Magnetic moments of LiCr2IO6 (P-31m)

The starting structure is that of LiAl2O6Cl (P-31m), with Al replaced by Cr, and Cl replaced by I.

Method
VASP relaxed the atoms and the lattice in PBE+U, with PBE PAW potentials (Li_sv, O, Cr_pv, I), a 520 eV cutoff, Gaussian smearing of 0.05 eV, U = 3.7 eV on Cr d and 5×5×2 k-points along the computed cell's own vectors. r2SCAN was run once at that geometry, with no U, from the same starting spins. Its potential for Cr has the 3p shell in the core. The spins are collinear and spin–orbit coupling is left out, so no moment has an orbital part. An atom's moment is the part within a sphere round it, so the atoms' moments needn't add up to the cell's. In a test, such moments on V to Ni lay typically 0.2 to 0.4 μB from measured ordered moments. In a test, a search of spin orders like the one below ended with antiparallel spins for three in four known antiferromagnets, and with parallel ones for seven in eight ferromagnets.

Computing times, on virtual CPUs of a shared server
Method | k-points | Work | Runs | Total CPU time
PBE+U (VASP) | 5×5×2 | 1 cell of 20 atoms, relaxed | 8 | 37 min
r2SCAN (VASP) | 5×5×2 | 1 cell of 20 atoms, fixed geometry | 1 | 14 min
A total includes any relaxation, mostly from another method's geometry, and further runs for band edges, spin states, other properties or references, whose cells and meshes can differ.

A machine-learned potential finds that the relaxed structure, once disturbed, distorts and gains about 6 meV per atom or more. The atoms moved far, or the cell changed much in shape, as it relaxed. So its bonds may not be those of the starting structure. The PBE+U formation energy is against the pure elements, each relaxed by the same method but with no U on Cr. It includes the fitted corrections of Wang et al. (2021) that the Materials Project uses: −0.687 eV for each O and −1.999 eV for each Cr. In a test on known compounds, such values lay typically 0.05 eV per atom from measured enthalpies, and over 0.18 in one case of ten. It doesn't show whether the crystal is stable against other compounds.

Structure
The crystal is trigonal (P-31m). Its 20-atom cell in POSCAR format:
LiCr2IO6
1.0
5.0227 0 0
-2.5114 4.3498 0
0 0 9.9566
Li O Cr I
2 12 4 2
Direct
0 0 0
0 0 0.5
0 0.6708 0.1129
0.3292 0.3292 0.1129
0.6708 0 0.1129
0.3292 0 0.3871
0.6708 0.6708 0.3871
0 0.3292 0.3871
0 0.6708 0.6129
0.3292 0.3292 0.6129
0.6708 0 0.6129
0.3292 0 0.8871
0.6708 0.6708 0.8871
0 0.3292 0.8871
0.3333 0.6667 0
0.6667 0.3333 0
0.3333 0.6667 0.5
0.6667 0.3333 0.5
0 0 0.25
0 0 0.75

Spin moments in μB, in the same order of atoms:
PBE+U: 0.00 0.00 0.00 0.00 0.00 0.00 0.00 0.00 0.00 0.00 0.00 0.00 0.00 0.00 2.88 −2.88 −2.88 2.88 0.00 0.00
r2SCAN: 0.00 0.00 0.00 0.00 0.00 0.00 0.00 0.00 0.00 0.00 0.00 0.00 0.00 0.00 2.78 −2.78 −2.78 2.78 0.00 0.00

Results
Property | Method and value
Net spin moment of the 20-atom cell | PBE+U gives 0.00 μB, r2SCAN gives 0.00 μB
Formation energy | PBE+U gives −1.641 eV/atom
Volume | PBE+U gives 10.88 Å³ per atom

In PBE+U the state given has antiparallel spins that cancel, and a gap at the computed k-points. Its spins started with sizes of 4 μB on Cr. The cell was doubled to hold this order. The crystal was first relaxed from a start with parallel spins, and two other patterns of signs were then tried at that geometry. The lower lay 59 meV per atom of Cr below the first state, so it was relaxed in its turn and is the one given. The first had parallel spins, with a net moment of 12.00 μB for this cell. An order that wasn't tried may lie lower. The relaxation kept the symmetry of the atoms and their starting spins. Any distortions of under 0.02 Å were then averaged out.